Relaxed structures: Co3Ni2

Films of Co3Ni2 were cut with (0001) or (10-11) faces. Each has the bulk's composition, and bare surfaces. Indices refer to the conventional cell of the ordered crystal (R-3m). On the cubic axes of the simpler crystal in which Co and Ni aren't told apart, (0001) is of the type {111} and (10-11) is of the type {733}. The in-plane lattice was held at the bulk's, and all atoms relaxed.

The (0001) surface of Co3Ni2 (R-3m), 10.0 Å film, spin-polarized, relaxed in r2SCAN:
5
Lattice="2.4648 0 0 -1.2324 2.1346 0 0 0 20.9897" pbc="T T F"
Ni 0 0 6.476
Co 0 1.423 8.467
Co 1.232 0.712 10.495
Co 0 0 12.522
Ni 0 1.423 14.514

The (0001) surface of Co3Ni2 (R-3m), 10.0 Å film, spin-polarized, relaxed in PBEsol:
5
Lattice="2.447 0 0 -1.2235 2.1191 0 0 0 20.9897" pbc="T T F"
Ni 0 0 6.521
Co 0 1.413 8.496
Co 1.223 0.706 10.495
Co 0 0 12.494
Ni 0 1.413 14.468

The (10-11) surface of Co3Ni2 (R-3m), 8.5 Å film, spin-polarized, relaxed in r2SCAN:
20
Lattice="10.2216 0.0053 0 -0.2985 2.4467 0 0 0 21.0398" pbc="T T F"
Co 7.832 2.197 6.595
Ni 3.918 0.478 7.037
Co 9.89 1.206 7.376
Ni 5.711 1.938 7.716
Co 1.793 0.219 8.125
Co 7.8 0.952 8.612
Ni 3.6 1.681 9.062
Co 9.62 2.415 9.443
Ni 5.72 0.698 9.878
Co 1.496 1.424 10.262
Co 7.529 2.16 10.778
Ni 3.603 0.439 11.162
Co 9.626 1.174 11.597
Ni 5.424 1.903 11.978
Co 1.523 0.186 12.428
Co 7.53 0.918 12.915
Ni 3.313 1.646 13.324
Co 9.357 2.383 13.664
Ni 5.405 0.659 14.003
Co 1.192 1.387 14.445
